Relaxed structures: Ge

In pure Ge, one Ge atom in 32 was replaced by Si, Sn or Bi. All runs used one cell of 32 atoms, in which the atoms and the lattice relaxed.

Si substituting for Ge in Ge (Pm-3m), 1 in 32, relaxed in r2SCAN (VASP):
{"group": "Im-3m", "cell": {"a": 10.695}, "sites": [["Ge", "6b", 0, 0, 0.5], ["Ge", "8c", 0.25, 0.25, 0.25], ["Ge", "12d", 0, 0.25, 0.5], ["Ge", "12e", 0, 0, 0.2424], ["Ge", "24h", 0, 0.2504, 0.2504], ["Si", "2a", 0, 0, 0]]}

Si substituting for Ge in Ge (Pm-3m), 1 in 32, relaxed in PBE (GPAW):
{"group": "Im-3m", "cell": {"a": 10.829}, "sites": [["Ge", "6b", 0, 0, 0.5], ["Ge", "8c", 0.25, 0.25, 0.25], ["Ge", "12d", 0, 0.25, 0.5], ["Ge", "12e", 0, 0, 0.2409], ["Ge", "24h", 0, 0.2506, 0.2506], ["Si", "2a", 0, 0, 0]]}

Sn substituting for Ge in Ge (Pm-3m), 1 in 32, relaxed in r2SCAN (VASP):
{"group": "Im-3m", "cell": {"a": 10.766}, "sites": [["Ge", "6b", 0, 0, 0.5], ["Ge", "8c", 0.25, 0.25, 0.25], ["Ge", "12d", 0, 0.25, 0.5], ["Ge", "12e", 0, 0, 0.2604], ["Ge", "24h", 0, 0.2503, 0.2503], ["Sn", "2a", 0, 0, 0]]}

Sn substituting for Ge in Ge (Pm-3m), 1 in 32, relaxed in PBE (GPAW):
{"group": "Im-3m", "cell": {"a": 10.899}, "sites": [["Ge", "6b", 0, 0, 0.5], ["Ge", "8c", 0.25, 0.25, 0.25], ["Ge", "12d", 0, 0.25, 0.5], ["Ge", "12e", 0, 0, 0.2603], ["Ge", "24h", 0, 0.25, 0.25], ["Sn", "2a", 0, 0, 0]]}

Bi substituting for Ge in Ge (Pm-3m), 1 in 32, relaxed in r2SCAN (VASP):
{"group": "Im-3m", "cell": {"a": 10.8}, "sites": [["Bi", "2a", 0, 0, 0], ["Ge", "6b", 0, 0, 0.5], ["Ge", "8c", 0.25, 0.25, 0.25], ["Ge", "12d", 0, 0.25, 0.5], ["Ge", "12e", 0, 0, 0.2648], ["Ge", "24h", 0, 0.2502, 0.2502]]}

Bi substituting for Ge in Ge (Pm-3m), 1 in 32, relaxed in PBE (GPAW):
{"group": "Im-3m", "cell": {"a": 10.927}, "sites": [["Bi", "2a", 0, 0, 0], ["Ge", "6b", 0, 0, 0.5], ["Ge", "8c", 0.25, 0.25, 0.25], ["Ge", "12d", 0, 0.25, 0.5], ["Ge", "12e", 0, 0, 0.2644], ["Ge", "24h", 0, 0.25, 0.25]]}
